Relaxed structures: TaSe2

In TaSe2, one Se atom in 32 (site 1 of 4) was replaced by C or Sn. All runs used one cell of 48 atoms, in which the atoms and the lattice relaxed.

C substituting for Se (site 1 of 4) in TaSe2 (P-6m2), 1 in 32, relaxed in r2SCAN+D3(BJ) (our DFT code) (doubtful: the cells may differ in a second way, such as a distortion that only some of them made, so their differences needn't come from the stated change):
{"group": "P3m1", "cell": {"a": 6.899, "c": 25.619}, "sites": [["C", "1c", "2/3", "1/3", 0.4853], ["Se", "1a", 0, 0, 0.186], ["Se", "1a", 0, 0, 0.3106], ["Se", "1a", 0, 0, 0.6826], ["Se", "1a", 0, 0, 0.817], ["Se", "1b", "1/3", "2/3", 0.066], ["Se", "1b", "1/3", "2/3", 0.932], ["Se", "1c", "2/3", "1/3", 0.5656], ["Se", "3d", 0.0018, 0.5009, 0.6859], ["Se", "3d", 0.0026, 0.5013, 0.8134], ["Se", "3d", 0.167, 0.3339, 0.5641], ["Se", "3d", 0.1676, 0.3352, 0.4332], ["Se", "3d", 0.3309, 0.1655, 0.0629], ["Se", "3d", 0.3312, 0.1656, 0.9351], ["Se", "3d", 0.5014, 0.0028, 0.1828], ["Se", "3d", 0.5018, 0.0035, 0.3137], ["Ta", "1b", "1/3", "2/3", 0.4987], ["Ta", "1c", "2/3", "1/3", 0.2477], ["Ta", "1c", "2/3", "1/3", 0.7502], ["Ta", "1c", "2/3", "1/3", 0.999], ["Ta", "3d", 0.1594, 0.3189, 0.7499], ["Ta", "3d", 0.1731, 0.3463, 0.999], ["Ta", "3d", 0.1738, 0.3476, 0.2481], ["Ta", "3d", 0.3218, 0.1609, 0.4982]]}

C substituting for Se (site 1 of 4) in TaSe2 (P-6m2), 1 in 32, relaxed in rVV10 (our DFT code) (doubtful: the cells may differ in a second way, such as a distortion that only some of them made, so their differences needn't come from the stated change):
{"group": "P3m1", "cell": {"a": 6.992, "c": 25.785}, "sites": [["C", "1c", "2/3", "1/3", 0.4852], ["Se", "1a", 0, 0, 0.1848], ["Se", "1a", 0, 0, 0.3117], ["Se", "1a", 0, 0, 0.6825], ["Se", "1a", 0, 0, 0.8175], ["Se", "1b", "1/3", "2/3", 0.0651], ["Se", "1b", "1/3", "2/3", 0.9328], ["Se", "1c", "2/3", "1/3", 0.5669], ["Se", "3d", 0.0013, 0.5006, 0.685], ["Se", "3d", 0.0021, 0.501, 0.8149], ["Se", "3d", 0.1669, 0.3338, 0.5647], ["Se", "3d", 0.1677, 0.3354, 0.4321], ["Se", "3d", 0.3326, 0.1663, 0.0645], ["Se", "3d", 0.333, 0.1665, 0.9335], ["Se", "3d", 0.501, 0.002, 0.1819], ["Se", "3d", 0.5016, 0.0032, 0.3145], ["Ta", "1b", "1/3", "2/3", 0.4985], ["Ta", "1c", "2/3", "1/3", 0.2476], ["Ta", "1c", "2/3", "1/3", 0.7505], ["Ta", "1c", "2/3", "1/3", 0.999], ["Ta", "3d", 0.1614, 0.3228, 0.7502], ["Ta", "3d", 0.1681, 0.3361, 0.999], ["Ta", "3d", 0.1728, 0.3456, 0.2481], ["Ta", "3d", 0.3225, 0.1613, 0.4978]]}

C substituting for Se (site 1 of 4) in TaSe2 (P-6m2), 1 in 32, relaxed in BEEF-vdW (VASP) (doubtful: the cells may differ in a second way, such as a distortion that only some of them made, so their differences needn't come from the stated change):
{"group": "P3m1", "cell": {"a": 6.955, "c": 27.436}, "sites": [["C", "1c", "2/3", "1/3", 0.4867], ["Se", "1a", 0, 0, 0.1887], ["Se", "1a", 0, 0, 0.3078], ["Se", "1a", 0, 0, 0.687], ["Se", "1a", 0, 0, 0.8121], ["Se", "1b", "1/3", "2/3", 0.0612], ["Se", "1b", "1/3", "2/3", 0.9366], ["Se", "1c", "2/3", "1/3", 0.5626], ["Se", "3d", 0.0009, 0.5004, 0.6886], ["Se", "3d", 0.0013, 0.5007, 0.8105], ["Se", "3d", 0.1666, 0.3333, 0.5613], ["Se", "3d", 0.1679, 0.3357, 0.4372], ["Se", "3d", 0.3324, 0.1662, 0.9378], ["Se", "3d", 0.3324, 0.1662, 0.06], ["Se", "3d", 0.5009, 0.0018, 0.1863], ["Se", "3d", 0.5012, 0.0024, 0.3101], ["Ta", "1b", "1/3", "2/3", 0.4993], ["Ta", "1c", "2/3", "1/3", 0.2479], ["Ta", "1c", "2/3", "1/3", 0.7498], ["Ta", "1c", "2/3", "1/3", 0.9989], ["Ta", "3d", 0.1632, 0.3263, 0.7496], ["Ta", "3d", 0.1694, 0.3388, 0.9989], ["Ta", "3d", 0.172, 0.344, 0.2482], ["Ta", "3d", 0.3217, 0.1608, 0.4987]]}

C substituting for Se (site 1 of 4) in TaSe2 (P-6m2), 1 in 32, relaxed in HSE06+D3(BJ) (our DFT code) (doubtful: the cells may differ in a second way, such as a distortion that only some of them made, so their differences needn't come from the stated change):
{"group": "P3m1", "cell": {"a": 6.8, "c": 24.467}, "sites": [["C", "1c", "2/3", "1/3", 0.4847], ["Se", "1a", 0, 0, 0.1828], ["Se", "1a", 0, 0, 0.3123], ["Se", "1a", 0, 0, 0.6796], ["Se", "1a", 0, 0, 0.8212], ["Se", "1b", "1/3", "2/3", 0.0693], ["Se", "1b", "1/3", "2/3", 0.9282], ["Se", "1c", "2/3", "1/3", 0.5682], ["Se", "3d", 0.0024, 0.5012, 0.6837], ["Se", "3d", 0.0033, 0.5016, 0.8167], ["Se", "3d", 0.1673, 0.3346, 0.5673], ["Se", "3d", 0.1676, 0.3352, 0.4302], ["Se", "3d", 0.33, 0.165, 0.0656], ["Se", "3d", 0.3309, 0.1654, 0.9324], ["Se", "3d", 0.502, 0.004, 0.1789], ["Se", "3d", 0.5025, 0.005, 0.3163], ["Ta", "1b", "1/3", "2/3", 0.4988], ["Ta", "1c", "2/3", "1/3", 0.2467], ["Ta", "1c", "2/3", "1/3", 0.7508], ["Ta", "1c", "2/3", "1/3", 0.9991], ["Ta", "3d", 0.1583, 0.3165, 0.7506], ["Ta", "3d", 0.1744, 0.3487, 0.9989], ["Ta", "3d", 0.1746, 0.3493, 0.2473], ["Ta", "3d", 0.3208, 0.1604, 0.4983]]}

Sn substituting for Se (site 1 of 4) in TaSe2 (P-6m2), 1 in 32, relaxed in r2SCAN+D3(BJ) (our DFT code) (doubtful: the cells may differ in a second way, such as a distortion that only some of them made, so their differences needn't come from the stated change):
{"group": "P3m1", "cell": {"a": 6.904, "c": 25.534}, "sites": [["Se", "1a", 0, 0, 0.1814], ["Se", "1a", 0, 0, 0.3187], ["Se", "1a", 0, 0, 0.6896], ["Se", "1a", 0, 0, 0.8144], ["Se", "1b", "1/3", "2/3", 0.0637], ["Se", "1b", "1/3", "2/3", 0.9388], ["Se", "1c", "2/3", "1/3", 0.5514], ["Se", "3d", 0.0045, 0.5023, 0.1865], ["Se", "3d", 0.0055, 0.5027, 0.3136], ["Se", "3d", 0.1676, 0.3352, 0.5699], ["Se", "3d", 0.1694, 0.3387, 0.4352], ["Se", "3d", 0.336, 0.168, 0.9356], ["Se", "3d", 0.3365, 0.1683, 0.0668], ["Se", "3d", 0.5012, 0.0024, 0.8176], ["Se", "3d", 0.5018, 0.0036, 0.6865], ["Sn", "1c", "2/3", "1/3", 0.3856], ["Ta", "1b", "1/3", "2/3", 0.5026], ["Ta", "1c", "2/3", "1/3", 0.0011], ["Ta", "1c", "2/3", "1/3", 0.2477], ["Ta", "1c", "2/3", "1/3", 0.7526], ["Ta", "3d", 0.1557, 0.3113, 0.2496], ["Ta", "3d", 0.1594, 0.3188, 0.0011], ["Ta", "3d", 0.1738, 0.3475, 0.7522], ["Ta", "3d", 0.2944, 0.1472, 0.5029]]}

Sn substituting for Se (site 1 of 4) in TaSe2 (P-6m2), 1 in 32, relaxed in rVV10 (our DFT code) (doubtful: the cells may differ in a second way, such as a distortion that only some of them made, so their differences needn't come from the stated change):
{"group": "P3m1", "cell": {"a": 7.005, "c": 25.788}, "sites": [["Se", "1a", 0, 0, 0.1794], ["Se", "1a", 0, 0, 0.3176], ["Se", "1a", 0, 0, 0.6895], ["Se", "1a", 0, 0, 0.8161], ["Se", "1b", "1/3", "2/3", 0.0643], ["Se", "1b", "1/3", "2/3", 0.9369], ["Se", "1c", "2/3", "1/3", 0.5518], ["Se", "3d", 0.0043, 0.5021, 0.1841], ["Se", "3d", 0.0053, 0.5027, 0.3125], ["Se", "3d", 0.168, 0.3361, 0.5722], ["Se", "3d", 0.1697, 0.3394, 0.4357], ["Se", "3d", 0.3351, 0.1675, 0.9344], ["Se", "3d", 0.3357, 0.1678, 0.0666], ["Se", "3d", 0.501, 0.002, 0.819], ["Se", "3d", 0.5016, 0.0032, 0.6867], ["Sn", "1c", "2/3", "1/3", 0.3882], ["Ta", "1b", "1/3", "2/3", 0.5041], ["Ta", "1c", "2/3", "1/3", 0.0005], ["Ta", "1c", "2/3", "1/3", 0.246], ["Ta", "1c", "2/3", "1/3", 0.7534], ["Ta", "3d", 0.1565, 0.3129, 0.2481], ["Ta", "3d", 0.1614, 0.3228, 0.0005], ["Ta", "3d", 0.1728, 0.3457, 0.7531], ["Ta", "3d", 0.2918, 0.1459, 0.5044]]}

Sn substituting for Se (site 1 of 4) in TaSe2 (P-6m2), 1 in 32, relaxed in BEEF-vdW (VASP) (doubtful: the cells may differ in a second way, such as a distortion that only some of them made, so their differences needn't come from the stated change):
{"group": "P3m1", "cell": {"a": 6.973, "c": 27.171}, "sites": [["Se", "1a", 0, 0, 0.1846], ["Se", "1a", 0, 0, 0.3152], ["Se", "1a", 0, 0, 0.6922], ["Se", "1a", 0, 0, 0.8121], ["Se", "1b", "1/3", "2/3", 0.0611], ["Se", "1b", "1/3", "2/3", 0.9409], ["Se", "1c", "2/3", "1/3", 0.5459], ["Se", "3d", 0.003, 0.5015, 0.1894], ["Se", "3d", 0.0076, 0.5038, 0.3105], ["Se", "3d", 0.168, 0.3361, 0.5684], ["Se", "3d", 0.1699, 0.3398, 0.4393], ["Se", "3d", 0.3353, 0.1676, 0.0634], ["Se", "3d", 0.3353, 0.1676, 0.9386], ["Se", "3d", 0.501, 0.0019, 0.8145], ["Se", "3d", 0.5012, 0.0025, 0.6897], ["Sn", "1c", "2/3", "1/3", 0.3802], ["Ta", "1b", "1/3", "2/3", 0.504], ["Ta", "1c", "2/3", "1/3", 0.001], ["Ta", "1c", "2/3", "1/3", 0.2486], ["Ta", "1c", "2/3", "1/3", 0.7524], ["Ta", "3d", 0.1563, 0.3126, 0.2495], ["Ta", "3d", 0.1614, 0.3229, 0.0009], ["Ta", "3d", 0.1722, 0.3445, 0.7523], ["Ta", "3d", 0.2883, 0.1442, 0.5042]]}

Sn substituting for Se (site 1 of 4) in TaSe2 (P-6m2), 1 in 32, relaxed in HSE06+D3(BJ) (our DFT code) (doubtful: the cells may differ in a second way, such as a distortion that only some of them made, so their differences needn't come from the stated change):
{"group": "P3m1", "cell": {"a": 6.774, "c": 24.347}, "sites": [["Se", "1a", 0, 0, 0.1782], ["Se", "1a", 0, 0, 0.3225], ["Se", "1a", 0, 0, 0.6865], ["Se", "1a", 0, 0, 0.8169], ["Se", "1b", "1/3", "2/3", 0.0666], ["Se", "1b", "1/3", "2/3", 0.9361], ["Se", "1c", "2/3", "1/3", 0.561], ["Se", "3d", 0.0016, 0.5008, 0.3169], ["Se", "3d", 0.0061, 0.5031, 0.1834], ["Se", "3d", 0.1664, 0.3328, 0.5708], ["Se", "3d", 0.1689, 0.3377, 0.4307], ["Se", "3d", 0.3363, 0.1682, 0.9321], ["Se", "3d", 0.3376, 0.1688, 0.0703], ["Se", "3d", 0.5014, 0.0029, 0.821], ["Se", "3d", 0.5023, 0.0046, 0.6828], ["Sn", "1c", "2/3", "1/3", 0.3948], ["Ta", "1b", "1/3", "2/3", 0.5008], ["Ta", "1c", "2/3", "1/3", 0.0009], ["Ta", "1c", "2/3", "1/3", 0.2468], ["Ta", "1c", "2/3", "1/3", 0.7527], ["Ta", "3d", 0.1555, 0.3109, 0.2499], ["Ta", "3d", 0.159, 0.318, 0.0012], ["Ta", "3d", 0.1744, 0.3487, 0.7521], ["Ta", "3d", 0.3087, 0.1543, 0.5011]]}
